Computed properties of Ag9InSb2 (P-6m2)

This crystal was built from Ag9InSn2 (P-6m2; itself made from Ag3Sn by substitution) by replacing Sn by Sb.

The geometry is from PBE (VASP, 450 eV cutoff) under symmetry constraints. Values from the machine-learned potential PET-OMAD-S follow a separate relaxation.

Computing times, on virtual CPUs of a shared server
Method | k-points | One run
PBE (VASP) | 12×12×1 | 3.6 min on 1 CPU
PET-OMAD-S | n/a | under 1 s on 1 CPU
One run is the wall time to compute the 12-atom cell from scratch, at fixed geometry with those k-points, plus any analysis of its bands, orbitals and charges, which differs between methods.

The density of states is a broadened average over interpolated bands, and can be 20% or more from the value at the Fermi level itself.

The crystal is hexagonal, P-6m2 (No. 187), with a = 3.125 Å, c = 28.630 Å. Its sites are Ag 2g (0, 0, 0.1636), 2i (2/3, 1/3, 0.0841), 2i (2/3, 1/3, 0.2426), 1b (0, 0, 1/2), 2i (2/3, 1/3, 0.4211); In 1a (0, 0, 0); Sb 2g (0, 0, 0.3320).

At 0 K, PET-OMAD-S finds a vibration that is very soft or unstable. In PBE it is unstable against its elements.

Formation energy (eV/atom): PBE gives 0.096, PET-OMAD-S gives 0.116
Volume per atom (Å³): PBE gives 20.18, PET-OMAD-S gives 18.86
Density of states within 0.4 eV of E_F (states/eV per atom): PBE gives 0.32

It has no band gap in PBE.